Relaxed structures: AlInGa2As4

A uniaxial stress strained AlInGa2As4 along [110]. Positive strain is tensile. The atoms and the rest of the lattice relaxed, so that the only stress is the imposed one.

AlInGa2As4 (P-4m2), relaxed in PBEsol (GPAW):
{"group": "P-4m2", "cell": {"a": 4.09, "c": 23.14}, "sites": [["Al", "2e", 0, 0, 0.1206], ["As", "2g", 0, 0.5, 0.0607], ["As", "2g", 0, 0.5, 0.3012], ["As", "2g", 0, 0.5, 0.56], ["As", "2g", 0, 0.5, 0.8195], ["Ga", "1b", 0.5, 0.5, 0], ["Ga", "1c", 0.5, 0.5, 0.5], ["Ga", "2f", 0.5, 0.5, 0.2412], ["In", "2e", 0, 0, 0.3706]]}

AlInGa2As4 (P-4m2), -0.75% uniaxial strain along [110], relaxed in PBEsol (GPAW):
{"group": "C222", "cell": {"a": 5.741, "b": 5.799, "c": 23.199}, "sites": [["Al", "4i", 0, 0, 0.3794], ["As", "4k", 0.25, 0.25, 0.06], ["As", "4k", 0.25, 0.25, 0.3195], ["As", "4k", 0.25, 0.25, 0.5607], ["As", "4k", 0.25, 0.25, 0.8013], ["Ga", "2b", 0, 0.5, 0], ["Ga", "2c", 0, 0.5, 0.5], ["Ga", "4j", 0, 0.5, 0.2587], ["In", "4i", 0, 0, 0.1294]]}

AlInGa2As4 (P-4m2), -1.5% uniaxial strain along [110], relaxed in PBEsol (GPAW):
{"group": "C222", "cell": {"a": 5.698, "b": 5.814, "c": 23.26}, "sites": [["Al", "4i", 0, 0, 0.3794], ["As", "4k", 0.25, 0.25, 0.06], ["As", "4k", 0.25, 0.25, 0.3195], ["As", "4k", 0.25, 0.25, 0.5607], ["As", "4k", 0.25, 0.25, 0.8013], ["Ga", "2b", 0, 0.5, 0], ["Ga", "2c", 0, 0.5, 0.5], ["Ga", "4j", 0, 0.5, 0.2587], ["In", "4i", 0, 0, 0.1294]]}

AlInGa2As4 (P-4m2), -2.25% uniaxial strain along [110], relaxed in PBEsol (GPAW):
{"group": "C222", "cell": {"a": 5.655, "b": 5.829, "c": 23.321}, "sites": [["Al", "4i", 0, 0, 0.3794], ["As", "4k", 0.25, 0.25, 0.06], ["As", "4k", 0.25, 0.25, 0.3194], ["As", "4k", 0.25, 0.25, 0.5607], ["As", "4k", 0.25, 0.25, 0.8013], ["Ga", "2b", 0, 0.5, 0], ["Ga", "2c", 0, 0.5, 0.5], ["Ga", "4j", 0, 0.5, 0.2587], ["In", "4i", 0, 0, 0.1294]]}

AlInGa2As4 (P-4m2), -2.25% uniaxial strain along [110], other dimensions held, relaxed in PBEsol (GPAW):
{"group": "C222", "cell": {"a": 5.655, "b": 5.785, "c": 23.14}, "sites": [["Al", "4i", 0, 0, 0.3794], ["As", "4k", 0.25, 0.25, 0.06], ["As", "4k", 0.25, 0.25, 0.3195], ["As", "4k", 0.25, 0.25, 0.5607], ["As", "4k", 0.25, 0.25, 0.8012], ["Ga", "2b", 0, 0.5, 0], ["Ga", "2c", 0, 0.5, 0.5], ["Ga", "4j", 0, 0.5, 0.2587], ["In", "4i", 0, 0, 0.1294]]}
